Relaxed structures: SrNi2As2O8

In SrNi2As2O8, one O atom in 32 (4-fold site) was replaced by N or Cl. All runs used one cell of 52 atoms, in which the atoms and the lattice relaxed.

SrNi2As2O8 (R-3), spin-polarized, relaxed in HSE06:
{"group": "R-3", "cell": {"a": 4.927, "c": 22.898}, "sites": [["As", "6c", 0, 0, 0.4238], ["Ni", "6c", 0, 0, 0.1695], ["O", "6c", 0, 0, 0.3516], ["O", "18f", 0.0007, 0.6552, 0.7805], ["Sr", "3a", 0, 0, 0]]}

N substituting for O (4-fold site) in SrNi2As2O8 (R-3), 1 in 32, spin-polarized, relaxed in r2SCAN:
52
Lattice="0.019 5.6997 7.4717 -4.9105 -2.828 7.443 4.9633 -2.8366 7.4742" pbc="T T T"
Ni 0.006 -0.002 3.775
O -0.825 -1.481 4.909
O 1.691 0.006 4.869
O -0.852 1.457 4.941
As -2.447 -1.419 5.446
As 2.444 -1.408 5.489
As 0.02 2.836 5.46
O -2.451 -1.434 7.104
O 0.039 2.865 7.119
N 2.259 -1.271 7.231
Sr -2.436 1.424 7.453
O -0.017 0.016 7.775
As 0.038 0.011 9.433
O -1.551 -2.876 9.975
O 3.372 -2.864 9.984
O -4.118 -1.424 9.955
O 0.793 -1.418 9.997
O -1.589 0.076 9.974
O 3.361 0.064 9.998
O 0.912 1.39 9.957
O -1.669 2.856 9.953
O 0.871 4.331 9.956
Ni -2.421 -1.401 11.105
Ni 2.507 -1.409 11.119
Ni 0.038 2.852 11.101
Ni -2.431 1.443 11.233
Ni 0.035 -2.838 11.275
Ni 2.513 1.432 11.259
O -0.819 -4.327 12.43
O 1.742 -2.82 12.396
O -0.827 -1.368 12.408
O -3.263 -0.037 12.371
O 1.673 -0.045 12.396
O -0.729 1.447 12.376
O 4.214 1.435 12.403
O -3.297 2.895 12.395
O 1.646 2.894 12.357
As 0.045 0.018 12.92
O 0.047 0.035 14.579
Sr -2.35 -1.354 14.936
Sr -4.715 2.766 14.909
Sr 0.032 2.835 14.935
O 0.074 -2.823 15.238
O 2.539 1.488 15.245
O -2.4 1.453 15.258
As 0.072 -2.827 16.896
As -2.396 1.445 16.921
As 2.529 1.464 16.904
O 0.93 -1.438 17.429
O -1.622 0.007 17.427
O 0.903 1.505 17.449
Ni 0.063 0.023 18.593

N substituting for O (4-fold site) in SrNi2As2O8 (R-3), 1 in 32, spin-polarized, relaxed in PBEsol:
52
Lattice="-0.0004 5.6621 7.515 -4.8895 -2.8063 7.4964 4.9174 -2.8229 7.5085" pbc="T T T"
Ni 0.013 -0.007 3.788
O -0.792 -1.464 4.946
O 1.668 0.054 4.875
O -0.861 1.417 4.952
As -2.442 -1.405 5.464
As 2.443 -1.406 5.517
As 0.012 2.816 5.474
O -2.462 -1.409 7.131
O 0.021 2.842 7.143
N 2.266 -1.267 7.216
Sr 0.045 -2.78 7.478
O -0.105 0.022 7.87
As -0.006 0.005 9.534
O -4.088 -1.439 10.024
O 3.287 0.054 10.043
O 0.882 1.4 10.039
O -1.66 2.804 10.037
O 0.806 4.299 10.02
O -1.561 -2.822 10.067
O 3.346 -2.83 10.056
O 0.787 -1.441 10.054
O -1.646 0.042 10.107
Ni -2.433 -1.415 11.198
Ni 2.471 -1.402 11.185
Ni 0.015 2.839 11.184
Ni 0.017 -2.827 11.319
Ni -2.439 1.437 11.316
Ni 2.476 1.42 11.308
O -0.782 -4.283 12.449
O 1.691 -2.777 12.448
O -3.229 -0.041 12.442
O 1.61 2.849 12.394
O -0.851 -1.395 12.468
O 1.668 -0.043 12.46
O 4.145 1.444 12.457
O -0.763 1.468 12.458
O -3.315 2.854 12.459
As 0.019 0.017 12.983
O 0.023 0.016 14.652
Sr -2.349 -1.413 15.039
Sr 2.471 -1.397 14.986
Sr -4.768 2.776 14.994
O 0.063 -2.79 15.35
O 2.501 1.45 15.351
O -2.425 1.474 15.359
As 0.046 -2.806 17.018
As -2.422 1.439 17.028
As 2.48 1.438 17.021
O -1.633 -0.018 17.519
O 0.829 1.488 17.542
O 0.901 -1.4 17.555
Ni 0.021 0.027 18.698

N substituting for O (4-fold site) in SrNi2As2O8 (R-3), 1 in 32, spin-polarized, relaxed in HSE06:
52
Lattice="0.0204 5.6999 7.6846 -4.9096 -2.8309 7.6562 4.9776 -2.8466 7.6956" pbc="T T T"
Ni 0 -0.006 3.866
O -0.845 -1.477 5.015
O 1.691 -0.019 4.951
O -0.845 1.462 5.051
As -2.454 -1.423 5.556
As 2.447 -1.409 5.583
As 0.016 2.835 5.567
O -2.463 -1.45 7.212
O 0.018 2.889 7.223
N 2.244 -1.238 7.321
Sr 0.038 -2.849 7.709
Sr -2.394 1.409 7.672
O -0.081 0.019 8.107
As 0.03 0.012 9.757
O -1.55 -2.893 10.292
O 3.367 -2.885 10.316
O -4.115 -1.416 10.262
O 0.799 -1.41 10.297
O 3.386 0.046 10.309
O -1.575 0.065 10.328
O 0.906 1.377 10.277
O -1.669 2.866 10.271
O 0.89 4.32 10.255
Ni -2.418 -1.41 11.438
Ni 2.513 -1.42 11.449
Ni 0.041 2.849 11.427
Ni 0.046 -2.84 11.593
Ni -2.43 1.441 11.559
Ni 2.52 1.42 11.572
O 1.753 -2.845 12.729
O -0.808 -1.366 12.742
O -3.278 -0.039 12.695
O 1.665 -0.045 12.714
O -0.721 1.435 12.7
O 4.223 1.407 12.719
O -3.294 2.897 12.725
O 1.665 2.897 12.676
O -0.827 -4.323 12.751
As 0.051 0.02 13.244
O 0.045 0.04 14.901
Sr -4.629 2.677 15.34
Sr -2.209 -1.383 15.398
O 0.097 -2.788 15.784
O -2.376 1.444 15.792
O 2.532 1.477 15.791
As 0.096 -2.837 17.438
As 2.538 1.45 17.446
As -2.381 1.434 17.453
O 0.937 -1.458 17.986
O -1.611 0.006 17.954
O 0.925 1.488 17.999
Ni 0.074 0.01 19.143

Cl substituting for O (4-fold site) in SrNi2As2O8 (R-3), 1 in 32, spin-polarized, relaxed in r2SCAN:
{"group": "R3", "cell": {"a": 9.876, "c": 23.394}, "sites": [["As", "3a", 0, 0, 0.4289], ["As", "3a", 0, 0, 0.5746], ["As", "9b", 0.0044, 0.5017, 0.5753], ["As", "9b", 0.163, 0.8296, 0.7593], ["Cl", "3a", 0, 0, 0.3197], ["Ni", "3a", 0, 0, 0.1689], ["Ni", "3a", 0, 0, 0.8299], ["Ni", "9b", 0.0013, 0.499, 0.8325], ["Ni", "9b", 0.1667, 0.3343, 0.5035], ["O", "3a", 0, 0, 0.6464], ["O", "9b", 0.0007, 0.3276, 0.7799], ["O", "9b", 0.0017, 0.6719, 0.2213], ["O", "9b", 0.0038, 0.8365, 0.4543], ["O", "9b", 0.0043, 0.1637, 0.883], ["O", "9b", 0.0083, 0.5117, 0.3547], ["O", "9b", 0.0192, 0.4945, 0.6458], ["O", "9b", 0.1617, 0.4902, 0.883], ["O", "9b", 0.1629, 0.6708, 0.4484], ["O", "9b", 0.1647, 0.1632, 0.1145], ["O", "9b", 0.1692, 0.4971, 0.222], ["Sr", "3a", 0, 0, 0.999], ["Sr", "9b", 0.162, 0.3642, 0.3335]]}

Cl substituting for O (4-fold site) in SrNi2As2O8 (R-3), 1 in 32, spin-polarized, relaxed in PBEsol:
{"group": "R3", "cell": {"a": 9.842, "c": 23.232}, "sites": [["As", "3a", 0, 0, 0.0735], ["As", "3a", 0, 0, 0.9289], ["As", "9b", 0, 0.5042, 0.9262], ["As", "9b", 0.0039, 0.5019, 0.0753], ["Cl", "3a", 0, 0, 0.8208], ["Ni", "3a", 0, 0, 0.3301], ["Ni", "3a", 0, 0, 0.6689], ["Ni", "9b", 0.0015, 0.4991, 0.3324], ["Ni", "9b", 0.1668, 0.3343, 0.0033], ["O", "3a", 0, 0, 0.1464], ["O", "9b", 0.0005, 0.6618, 0.3881], ["O", "9b", 0.0014, 0.8381, 0.6144], ["O", "9b", 0.002, 0.1612, 0.3832], ["O", "9b", 0.004, 0.8333, 0.9541], ["O", "9b", 0.0056, 0.3374, 0.9466], ["O", "9b", 0.0097, 0.5129, 0.854], ["O", "9b", 0.0198, 0.494, 0.1468], ["O", "9b", 0.1624, 0.4937, 0.3836], ["O", "9b", 0.166, 0.6739, 0.9484], ["O", "9b", 0.1661, 0.4942, 0.7216], ["Sr", "3a", 0, 0, 0.4976], ["Sr", "9b", 0.1611, 0.366, 0.8332]]}
